Relaxed structures: La2AgAu3Sn4

One point defect at a time was put into La2AgAu3Sn4: Sn vacancy (site 1 of 3); Ag-on-Sn antisite (site 2 of 3); La vacancy. The perfect cell has 30 atoms. Its lattice was held, and the atoms relaxed.

A neutral Sn vacancy (site 1 of 3) in La2AgAu3Sn4 (P-4m2), 30-atom cell, relaxed in r2SCAN:
{"group": "C222", "cell": {"a": 6.567, "b": 19.701, "c": 11.358}, "sites": [["Ag", "2a", 0, 0, 0], ["Ag", "4g", 0, 0.3327, 0], ["Au", "2b", 0, 0.5, 0], ["Au", "4g", 0, 0.1673, 0], ["Au", "4k", 0.25, 0.25, 0.6309], ["Au", "8l", 0.2406, 0.0823, 0.3653], ["La", "4k", 0.25, 0.25, 0.2422], ["La", "8l", 0.2487, 0.4173, 0.7557], ["Sn", "2d", 0, 0, 0.5], ["Sn", "4h", 0, 0.1686, 0.5], ["Sn", "4h", 0, 0.3419, 0.5], ["Sn", "4k", 0.25, 0.25, 0.8652], ["Sn", "8l", 0.2486, 0.4169, 0.1326]]}

A neutral Sn vacancy (site 1 of 3) in La2AgAu3Sn4 (P-4m2), 30-atom cell, relaxed in PBEsol:
{"group": "C222", "cell": {"a": 6.504, "b": 19.513, "c": 11.264}, "sites": [["Ag", "2a", 0, 0, 0], ["Ag", "4g", 0, 0.3327, 0], ["Au", "2b", 0, 0.5, 0], ["Au", "4g", 0, 0.1673, 0], ["Au", "4k", 0.25, 0.25, 0.6314], ["Au", "8l", 0.245, 0.0812, 0.3654], ["La", "4k", 0.25, 0.25, 0.2423], ["La", "8l", 0.2491, 0.4172, 0.7563], ["Sn", "2d", 0, 0, 0.5], ["Sn", "4h", 0, 0.1677, 0.5], ["Sn", "4h", 0, 0.3411, 0.5], ["Sn", "4k", 0.25, 0.25, 0.8656], ["Sn", "8l", 0.2487, 0.4168, 0.1324]]}

A neutral Ag-on-Sn antisite (site 2 of 3) in La2AgAu3Sn4 (P-4m2), 30-atom cell, relaxed in r2SCAN:
{"group": "C222", "cell": {"a": 6.567, "b": 19.701, "c": 11.358}, "sites": [["Ag", "2a", 0, 0, 0], ["Ag", "2d", 0, 0, 0.5], ["Ag", "4g", 0, 0.3316, 0], ["Au", "2b", 0, 0.5, 0], ["Au", "4g", 0, 0.1682, 0], ["Au", "4k", 0.25, 0.25, 0.6304], ["Au", "8l", 0.2393, 0.4168, 0.3622], ["La", "4k", 0.25, 0.25, 0.2431], ["La", "8l", 0.2487, 0.0828, 0.7591], ["Sn", "2c", 0, 0.5, 0.5], ["Sn", "4h", 0, 0.1594, 0.5], ["Sn", "4h", 0, 0.3326, 0.5], ["Sn", "4k", 0.25, 0.25, 0.8645], ["Sn", "8l", 0.2497, 0.0838, 0.1302]]}

A neutral Ag-on-Sn antisite (site 2 of 3) in La2AgAu3Sn4 (P-4m2), 30-atom cell, relaxed in PBEsol:
{"group": "C222", "cell": {"a": 6.504, "b": 19.513, "c": 11.264}, "sites": [["Ag", "2a", 0, 0, 0], ["Ag", "2d", 0, 0, 0.5], ["Ag", "4g", 0, 0.3312, 0], ["Au", "2b", 0, 0.5, 0], ["Au", "4g", 0, 0.1686, 0], ["Au", "4k", 0.25, 0.25, 0.6304], ["Au", "8l", 0.2411, 0.4173, 0.3614], ["La", "4k", 0.25, 0.25, 0.2437], ["La", "8l", 0.2477, 0.0825, 0.7587], ["Sn", "2c", 0, 0.5, 0.5], ["Sn", "4h", 0, 0.1593, 0.5], ["Sn", "4h", 0, 0.3332, 0.5], ["Sn", "4k", 0.25, 0.25, 0.8642], ["Sn", "8l", 0.2498, 0.4159, 0.1294]]}

A neutral La vacancy in La2AgAu3Sn4 (P-4m2), 30-atom cell, relaxed in r2SCAN:
29
Lattice="-4.6436 4.6436 0 -9.2873 -4.6436 0 0 0 11.3584" pbc="T T T"
Ag -4.644 0 0.084
Au -6.965 2.322 0.174
Sn -7.054 -0.125 1.497
Sn -11.609 0 1.521
Sn -2.234 0.125 1.497
La -9.3 2.29 2.755
La -4.631 2.354 2.755
Au -2.471 -0.1 4.129
Au -11.609 0 4.147
Au -6.816 0.1 4.129
Sn -6.981 -2.301 5.612
Sn -9.247 -0.039 5.577
Sn -0.04 0.039 5.577
Sn -2.307 2.301 5.612
Sn -4.644 0 5.836
Sn -6.965 2.322 5.774
Au -9.287 -2.322 7.228
Au -9.353 2.205 7.223
Au -4.578 2.439 7.223
La -6.989 -0.051 8.631
La -11.609 0 8.632
La -2.298 0.051 8.631
Sn -9.287 -2.322 9.908
Sn -4.533 -2.258 9.854
Sn -4.755 2.258 9.854
Au -6.869 -2.398 11.26
Ag -9.335 0.054 11.318
Au -2.418 2.398 11.26
Ag -4.596 4.589 11.318

A neutral La vacancy in La2AgAu3Sn4 (P-4m2), 30-atom cell, relaxed in PBEsol:
29
Lattice="-4.5992 4.5992 0 -9.1984 -4.5992 0 0 0 11.2637" pbc="T T T"
Ag -4.599 0 0.108
Au -6.899 2.3 0.199
Sn -7.005 -0.143 1.477
Sn -11.498 0 1.5
Sn -2.193 0.143 1.477
La -9.203 2.274 2.735
La -4.595 2.325 2.735
Au -2.457 -0.097 4.085
Au -11.498 0 4.103
Au -6.741 0.097 4.085
Sn -9.155 -0.036 5.527
Sn -0.044 0.036 5.527
Sn -6.907 -2.28 5.569
Sn -2.291 2.28 5.569
Sn -6.899 2.3 5.731
Sn -4.599 0 5.807
Au -9.198 -2.3 7.171
Au -9.262 2.177 7.174
Au -4.536 2.422 7.174
La -6.926 -0.056 8.559
La -11.498 0 8.558
La -2.272 0.056 8.559
Sn -9.198 -2.3 9.83
Sn -4.467 -2.215 9.776
Sn -4.731 2.215 9.776
Au -6.795 -2.38 11.152
Ag -9.253 0.068 11.203
Au -2.403 2.38 11.152
Ag -4.545 4.531 11.203
